Relaxed structures: Ag2ZnSnS2Te2

One point defect at a time was put into Ag2ZnSnS2Te2: S vacancy; Ag vacancy; Sn-on-Te antisite. The perfect cell has 32 atoms. Its lattice was held, and the atoms relaxed.

Ag2ZnSnS2Te2 (Fmm2), relaxed in HSE06:
{"group": "Fmm2", "cell": {"a": 8.183, "b": 8.597, "c": 12.501}, "sites": [["Ag", "8b", 0.25, 0.25, 0.0002], ["S", "8d", 0.2471, 0, 0.3906], ["Sn", "4a", 0, 0, 0.2768], ["Te", "8c", 0, 0.2382, 0.6539], ["Zn", "4a", 0, 0, 0.7889]]}

Ag2ZnSnS2Te2 (Fmm2), relaxed in CAM-B3LYP:
{"group": "Fmm2", "cell": {"a": 8.208, "b": 8.609, "c": 12.622}, "sites": [["Ag", "8b", 0.25, 0.25, 0.0015], ["S", "8d", 0.2474, 0, 0.3887], ["Sn", "4a", 0, 0, 0.2775], ["Te", "8c", 0, 0.24, 0.6553], ["Zn", "4a", 0, 0, 0.7867]]}

A neutral S vacancy in Ag2ZnSnS2Te2 (Fmm2), 32-atom cell, relaxed in r2SCAN:
31
Lattice="0 -8.6207 0 -8.0917 -4.3104 6.2545 -8.0917 -4.3104 -6.2545" pbc="T T T"
Te -8.241 -10.741 -4.577
Te -8.241 -6.501 -4.577
Sn -11.852 -8.621 -2.9
Zn -8.028 -8.621 -2.871
Sn -8.08 -4.31 -2.879
Zn -12.1 -12.931 -2.71
Zn -3.943 -4.31 -2.594
Sn -3.81 -8.621 -2.251
S -10.115 -12.931 -1.405
S -9.933 -8.621 -1.387
S -6.214 -8.621 -1.388
S -6.13 -4.31 -1.367
S -14.042 -12.931 -1.313
S -13.748 -8.621 -1.285
S -1.994 -4.31 -1.166
Ag -2.274 -7.125 -0.256
Ag -2.274 -1.495 -0.256
Ag -10.341 -10.789 0.001
Ag -6.379 -10.759 -0.018
Ag -10.341 -6.452 0.001
Ag -6.379 -6.482 -0.018
Ag -14.046 -15.059 0.083
Ag -14.046 -10.803 0.083
Te -4.148 -10.655 1.819
Te -4.148 -6.586 1.819
Te -12.157 -15.081 2.147
Te -8.245 -10.921 2.091
Te -12.157 -10.781 2.147
Te -8.245 -6.321 2.091
Zn -7.22 -4.31 3.341
Sn -8.071 -8.621 3.653

A neutral S vacancy in Ag2ZnSnS2Te2 (Fmm2), 32-atom cell, relaxed in PBEsol:
31
Lattice="0 -8.5438 0 -8.0377 -4.2719 6.1523 -8.0377 -4.2719 -6.1523" pbc="T T T"
Te -8.195 -10.631 -4.538
Te -8.195 -6.456 -4.538
Sn -11.788 -8.544 -2.86
Zn -7.998 -8.544 -2.813
Sn -8.036 -4.272 -2.824
Zn -12.04 -12.816 -2.64
Zn -3.927 -4.272 -2.542
Sn -3.751 -8.544 -2.195
S -6.174 -8.544 -1.354
S -10.072 -12.816 -1.338
S -9.864 -8.544 -1.312
S -6.072 -4.272 -1.313
S -13.952 -12.816 -1.247
S -13.692 -8.544 -1.218
S -2.012 -4.272 -1.104
Ag -2.238 -7.053 -0.24
Ag -2.238 -1.491 -0.24
Ag -10.236 -10.685 -0.014
Ag -6.297 -10.66 -0.025
Ag -10.236 -6.403 -0.014
Ag -6.297 -6.427 -0.025
Ag -13.956 -14.933 0.077
Ag -13.956 -10.699 0.077
Te -4.125 -10.515 1.753
Te -4.125 -6.573 1.753
Te -8.194 -10.835 2
Te -8.194 -6.252 2
Te -12.062 -14.954 2.079
Te -12.062 -10.678 2.079
Zn -7.201 -4.272 3.302
Sn -8.036 -8.544 3.588

A neutral Ag vacancy in Ag2ZnSnS2Te2 (Fmm2), 32-atom cell, relaxed in r2SCAN:
{"group": "C2", "cell": {"a": 18.336, "b": 12.509, "c": 8.621, "beta": 118.04}, "sites": [["Ag", "2a", 0, 0.3856, 0], ["Ag", "2a", 0, 0.8731, 0], ["Ag", "2b", 0, 0.876, 0.5], ["Ag", "4c", 0.2433, 0.3701, 0.7468], ["Ag", "4c", 0.2477, 0.3759, 0.2486], ["S", "4c", 0.0004, 0.9837, 0.2496], ["S", "4c", 0.0016, 0.4788, 0.7428], ["S", "4c", 0.2477, 0.4824, 0.5005], ["S", "4c", 0.2493, 0.9845, 0.9987], ["Sn", "4c", 0.1227, 0.5955, 0.8739], ["Sn", "4c", 0.1269, 0.0977, 0.3787], ["Te", "4c", 0.1122, 0.2272, 0.621], ["Te", "4c", 0.1227, 0.222, 0.1088], ["Te", "4c", 0.1259, 0.7223, 0.6137], ["Te", "4c", 0.1274, 0.722, 0.1423], ["Zn", "4c", 0.1201, 0.5827, 0.3715], ["Zn", "4c", 0.1252, 0.0892, 0.8671]]}

A neutral Ag vacancy in Ag2ZnSnS2Te2 (Fmm2), 32-atom cell, relaxed in PBEsol:
{"group": "C2", "cell": {"a": 18.205, "b": 12.305, "c": 8.544, "beta": 117.99}, "sites": [["Ag", "2a", 0, 0.1263, 0], ["Ag", "2a", 0, 0.6129, 0], ["Ag", "2b", 0, 0.1236, 0.5], ["Ag", "4c", 0.2426, 0.6297, 0.7387], ["Ag", "4c", 0.2477, 0.6237, 0.2467], ["S", "4c", 0.0003, 0.019, 0.2496], ["S", "4c", 0.0015, 0.5248, 0.261], ["S", "4c", 0.2462, 0.5208, 0.9931], ["S", "4c", 0.2476, 0.0181, 0.4985], ["Sn", "4c", 0.1233, 0.4044, 0.3715], ["Sn", "4c", 0.1273, 0.9021, 0.875], ["Te", "4c", 0.1097, 0.7687, 0.5993], ["Te", "4c", 0.122, 0.7754, 0.1382], ["Te", "4c", 0.1259, 0.2755, 0.6406], ["Te", "4c", 0.1278, 0.2753, 0.1103], ["Zn", "4c", 0.1197, 0.4187, 0.8689], ["Zn", "4c", 0.1245, 0.9111, 0.3837]]}

A neutral Sn-on-Te antisite in Ag2ZnSnS2Te2 (Fmm2), 32-atom cell, relaxed in r2SCAN:
32
Lattice="0 -8.6207 0 -8.0917 -4.3104 6.2545 -8.0917 -4.3104 -6.2545" pbc="T T T"
Te -8.066 -6.59 -4.352
Te -8.653 -10.688 -4.337
Sn -4.046 -8.646 -2.865
Sn -8.186 -12.962 -2.768
Sn -12.138 -8.656 -2.772
Zn -4.046 -4.271 -2.728
Zn -8.185 -8.61 -2.634
Zn -12.138 -12.994 -2.478
S -6.09 -8.664 -1.45
S -2.002 -8.664 -1.45
S -6.076 -4.208 -1.444
S -2.016 -4.208 -1.444
S -14.177 -8.525 -1.27
S -10.098 -8.525 -1.27
S -14.175 -13.015 -1.205
S -10.1 -13.015 -1.205
Ag -5.492 -6.403 -0.302
Ag -2.6 -6.403 -0.302
Ag -14.148 -10.744 -0.094
Ag -10.127 -10.744 -0.094
Ag -6.035 -10.742 0.044
Ag -2.057 -2.121 0.044
Ag -14.493 -15.108 0.269
Ag -9.782 -6.488 0.269
Te -12.138 -6.574 1.789
Te -8.117 -10.9 1.902
Te -12.138 -10.66 1.875
Te -7.53 -6.377 1.917
Te -4.046 -10.64 1.997
Sn -4.046 -6.767 1.994
Sn -7.998 -8.652 3.486
Zn -7.998 -4.299 3.62

A neutral Sn-on-Te antisite in Ag2ZnSnS2Te2 (Fmm2), 32-atom cell, relaxed in PBEsol:
32
Lattice="0 -8.5438 0 -8.0377 -4.2719 6.1523 -8.0377 -4.2719 -6.1523" pbc="T T T"
Te -8.613 -10.566 -4.32
Te -8.001 -6.542 -4.3
Sn -4.019 -8.576 -2.812
Sn -8.13 -12.823 -2.73
Sn -12.057 -8.6 -2.732
Zn -4.019 -4.233 -2.656
Zn -8.135 -8.545 -2.587
Zn -12.057 -12.887 -2.408
S -6.074 -8.596 -1.392
S -1.964 -8.596 -1.392
S -6.024 -4.16 -1.378
S -2.014 -4.16 -1.378
S -14.092 -8.452 -1.216
S -10.021 -8.452 -1.216
S -14.067 -12.889 -1.149
S -10.046 -12.889 -1.149
Ag -5.475 -6.358 -0.346
Ag -2.563 -6.358 -0.346
Ag -14.05 -10.647 -0.089
Ag -10.063 -10.647 -0.089
Ag -6.009 -10.642 0.052
Ag -2.029 -2.098 0.052
Ag -14.384 -14.966 0.259
Ag -9.729 -6.422 0.259
Te -12.057 -6.543 1.732
Te -12.057 -10.544 1.825
Te -7.462 -6.294 1.832
Te -8.074 -10.814 1.852
Te -4.019 -10.531 1.94
Sn -4.019 -6.743 1.921
Sn -7.945 -8.551 3.422
Zn -7.94 -4.273 3.566

A neutral Sn-on-Te antisite in Ag2ZnSnS2Te2 (Fmm2), 32-atom cell, relaxed in HSE06:
32
Lattice="0 -8.5969 0 -8.183 -4.2984 6.2504 -8.183 -4.2984 -6.2504" pbc="T T T"
Te -8.76 -10.683 -4.326
Te -8.164 -6.553 -4.338
Sn -4.091 -8.635 -2.864
Sn -8.282 -12.926 -2.759
Sn -12.274 -8.627 -2.762
Zn -4.091 -4.266 -2.739
Zn -8.286 -8.589 -2.634
Zn -12.274 -12.958 -2.483
S -6.136 -8.643 -1.474
S -2.047 -8.643 -1.474
S -6.172 -4.186 -1.467
S -2.011 -4.186 -1.467
S -14.316 -8.506 -1.283
S -10.233 -8.506 -1.283
S -14.36 -12.976 -1.218
S -10.189 -12.976 -1.218
Ag -5.578 -6.381 -0.317
Ag -2.605 -6.381 -0.317
Ag -14.317 -10.711 -0.057
Ag -10.232 -10.711 -0.057
Ag -6.1 -10.703 0.067
Ag -2.083 -2.106 0.067
Ag -14.654 -15.066 0.286
Ag -9.894 -6.469 0.286
Te -12.274 -6.551 1.781
Te -8.202 -10.852 1.912
Te -12.274 -10.655 1.877
Te -7.606 -6.385 1.924
Te -4.091 -10.621 2.003
Sn -4.091 -6.729 1.982
Sn -8.084 -8.628 3.492
Zn -8.08 -4.291 3.616

A neutral Sn-on-Te antisite in Ag2ZnSnS2Te2 (Fmm2), 32-atom cell, relaxed in CAM-B3LYP:
32
Lattice="0 -8.6092 0 -8.2082 -4.3046 6.311 -8.2082 -4.3046 -6.311" pbc="T T T"
Te -8.215 -6.556 -4.361
Te -8.711 -10.708 -4.347
Sn -4.104 -8.646 -2.894
Sn -8.291 -12.947 -2.784
Sn -12.312 -8.632 -2.767
Zn -4.104 -4.271 -2.801
Zn -8.3 -8.601 -2.673
Zn -12.312 -12.97 -2.557
S -6.141 -8.641 -1.503
S -2.067 -8.641 -1.503
S -6.18 -4.21 -1.503
S -2.029 -4.21 -1.503
S -14.411 -12.982 -1.273
S -10.213 -12.982 -1.273
S -14.367 -8.535 -1.319
S -10.258 -8.535 -1.319
Ag -5.603 -6.392 -0.248
Ag -2.605 -6.392 -0.248
Ag -14.383 -10.732 -0.014
Ag -10.242 -10.732 -0.014
Ag -6.104 -10.722 0.057
Ag -2.104 -2.113 0.057
Ag -14.66 -15.079 0.251
Ag -9.965 -6.47 0.251
Te -12.312 -6.546 1.819
Te -8.201 -10.86 1.949
Te -12.312 -10.682 1.905
Te -4.104 -10.66 2.038
Sn -4.104 -6.706 2.037
Te -7.706 -6.403 1.964
Sn -8.126 -8.642 3.527
Zn -8.116 -4.296 3.638
